Relaxed structures: In5AlAs5Sb

One point defect at a time was put into In5AlAs5Sb: As vacancy (site 1 of 5); As vacancy (site 5 of 5); In interstitial. The perfect cell has 36 atoms. Its lattice was held, and the atoms relaxed.

In5AlAs5Sb (P3m1), relaxed in r2SCAN (VASP):
{"group": "P3m1", "cell": {"a": 4.32, "c": 21.239}, "sites": [["Al", "1c", "2/3", "1/3", 0.707], ["As", "1a", 0, 0, 0.5076], ["As", "1a", 0, 0, 0.9885], ["As", "1b", "1/3", "2/3", 0.6748], ["As", "1c", "2/3", "1/3", 0.3416], ["As", "1c", "2/3", "1/3", 0.8225], ["In", "1a", 0, 0, 0.3834], ["In", "1a", 0, 0, 0.8639], ["In", "1b", "1/3", "2/3", 0.0298], ["In", "1b", "1/3", "2/3", 0.5496], ["In", "1c", "2/3", "1/3", 0.2182], ["Sb", "1b", "1/3", "2/3", 0.1631]]}

In5AlAs5Sb (P3m1), relaxed in PBEsol (VASP):
{"group": "P3m1", "cell": {"a": 4.307, "c": 21.159}, "sites": [["Al", "1c", "2/3", "1/3", 0.2934], ["As", "1a", 0, 0, 0.0114], ["As", "1a", 0, 0, 0.4924], ["As", "1b", "1/3", "2/3", 0.3252], ["As", "1c", "2/3", "1/3", 0.1773], ["As", "1c", "2/3", "1/3", 0.6584], ["In", "1a", 0, 0, 0.136], ["In", "1a", 0, 0, 0.6167], ["In", "1b", "1/3", "2/3", 0.4504], ["In", "1b", "1/3", "2/3", 0.97], ["In", "1c", "2/3", "1/3", 0.7819], ["Sb", "1b", "1/3", "2/3", 0.8369]]}

A neutral As vacancy (site 1 of 5) in In5AlAs5Sb (P3m1), 36-atom cell, relaxed in r2SCAN (VASP):
{"group": "P31m", "cell": {"a": 7.482, "c": 21.239}, "sites": [["Al", "3c", 0, 0.3287, 0.2885], ["As", "1a", 0, 0, 0.4919], ["As", "2b", "1/3", "2/3", 0.0081], ["As", "2b", "1/3", "2/3", 0.492], ["As", "3c", 0, 0.3285, 0.1721], ["As", "3c", 0, 0.3343, 0.6608], ["As", "3c", 0, 0.6644, 0.3223], ["In", "1a", 0, 0, 0.1207], ["In", "1a", 0, 0, 0.6178], ["In", "2b", "1/3", "2/3", 0.1317], ["In", "2b", "1/3", "2/3", 0.6175], ["In", "3c", 0, 0.33, 0.7858], ["In", "3c", 0, 0.6662, 0.4487], ["In", "3c", 0, 0.7106, 0.9813], ["Sb", "3c", 0, 0.6672, 0.8438]]}

A neutral As vacancy (site 1 of 5) in In5AlAs5Sb (P3m1), 36-atom cell, relaxed in PBEsol (VASP):
{"group": "P31m", "cell": {"a": 7.46, "c": 21.159}, "sites": [["Al", "3c", 0, 0.6715, 0.7117], ["As", "1a", 0, 0, 0.5083], ["As", "2b", "1/3", "2/3", 0.5078], ["As", "2b", "1/3", "2/3", 0.9933], ["As", "3c", 0, 0.336, 0.6779], ["As", "3c", 0, 0.6659, 0.339], ["As", "3c", 0, 0.6715, 0.8289], ["In", "1a", 0, 0, 0.3823], ["In", "1a", 0, 0, 0.8798], ["In", "2b", "1/3", "2/3", 0.3822], ["In", "2b", "1/3", "2/3", 0.8693], ["In", "3c", 0, 0.2834, 0.0174], ["In", "3c", 0, 0.3342, 0.5514], ["In", "3c", 0, 0.6724, 0.214], ["Sb", "3c", 0, 0.3344, 0.1548]]}

A neutral As vacancy (site 5 of 5) in In5AlAs5Sb (P3m1), 36-atom cell, relaxed in r2SCAN (VASP):
{"group": "P31m", "cell": {"a": 7.482, "c": 21.239}, "sites": [["Al", "1a", 0, 0, 0.2852], ["Al", "2b", "1/3", "2/3", 0.2868], ["As", "1a", 0, 0, 0.6583], ["As", "2b", "1/3", "2/3", 0.1725], ["As", "2b", "1/3", "2/3", 0.6578], ["As", "3c", 0, 0.3307, 0.3203], ["As", "3c", 0, 0.6643, 0.4897], ["As", "3c", 0, 0.6702, 0.0176], ["In", "1a", 0, 0, 0.7834], ["In", "2b", "1/3", "2/3", 0.7823], ["In", "3c", 0, 0.3296, 0.4466], ["In", "3c", 0, 0.3334, 0.9751], ["In", "3c", 0, 0.6667, 0.615], ["In", "3c", 0, 0.7122, 0.1454], ["Sb", "3c", 0, 0.3348, 0.8393]]}

A neutral As vacancy (site 5 of 5) in In5AlAs5Sb (P3m1), 36-atom cell, relaxed in PBEsol (VASP):
{"group": "P31m", "cell": {"a": 7.46, "c": 21.159}, "sites": [["Al", "1a", 0, 0, 0.7169], ["Al", "2b", "1/3", "2/3", 0.7135], ["As", "1a", 0, 0, 0.3417], ["As", "2b", "1/3", "2/3", 0.3423], ["As", "2b", "1/3", "2/3", 0.8287], ["As", "3c", 0, 0.33, 0.9813], ["As", "3c", 0, 0.3362, 0.5107], ["As", "3c", 0, 0.6696, 0.6804], ["In", "1a", 0, 0, 0.2166], ["In", "2b", "1/3", "2/3", 0.2179], ["In", "3c", 0, 0.2835, 0.8535], ["In", "3c", 0, 0.3333, 0.3853], ["In", "3c", 0, 0.6671, 0.024], ["In", "3c", 0, 0.6711, 0.554], ["Sb", "3c", 0, 0.6649, 0.1599]]}

A neutral In interstitial in In5AlAs5Sb (P3m1), 36-atom cell, relaxed in r2SCAN (VASP):
{"group": "P31m", "cell": {"a": 7.482, "c": 21.239}, "sites": [["Al", "1a", 0, 0, 0.2964], ["Al", "2b", "1/3", "2/3", 0.2952], ["As", "1a", 0, 0, 0.1818], ["As", "1a", 0, 0, 0.6491], ["As", "2b", "1/3", "2/3", 0.1797], ["As", "2b", "1/3", "2/3", 0.6546], ["As", "3c", 0, 0.3337, 0.325], ["As", "3c", 0, 0.6662, 0.4894], ["As", "3c", 0, 0.6889, 0.0166], ["In", "1a", 0, 0, 0.771], ["In", "1a", 0, 0, 0.9146], ["In", "2b", "1/3", "2/3", 0.7774], ["In", "3c", 0, 0.3335, 0.4493], ["In", "3c", 0, 0.3657, 0.9752], ["In", "3c", 0, 0.6632, 0.6125], ["In", "3c", 0, 0.6683, 0.1416], ["Sb", "3c", 0, 0.3397, 0.8359]]}

A neutral In interstitial in In5AlAs5Sb (P3m1), 36-atom cell, relaxed in PBEsol (VASP):
{"group": "P31m", "cell": {"a": 7.46, "c": 21.159}, "sites": [["Al", "1a", 0, 0, 0.7029], ["Al", "2b", "1/3", "2/3", 0.7045], ["As", "1a", 0, 0, 0.3508], ["As", "1a", 0, 0, 0.8182], ["As", "2b", "1/3", "2/3", 0.3452], ["As", "2b", "1/3", "2/3", 0.8209], ["As", "3c", 0, 0.3064, 0.9843], ["As", "3c", 0, 0.3337, 0.5105], ["As", "3c", 0, 0.6662, 0.6753], ["In", "1a", 0, 0, 0.0841], ["In", "1a", 0, 0, 0.2286], ["In", "2b", "1/3", "2/3", 0.2222], ["In", "3c", 0, 0.3312, 0.8588], ["In", "3c", 0, 0.3368, 0.3871], ["In", "3c", 0, 0.6298, 0.0256], ["In", "3c", 0, 0.6664, 0.5505], ["Sb", "3c", 0, 0.6614, 0.1636]]}
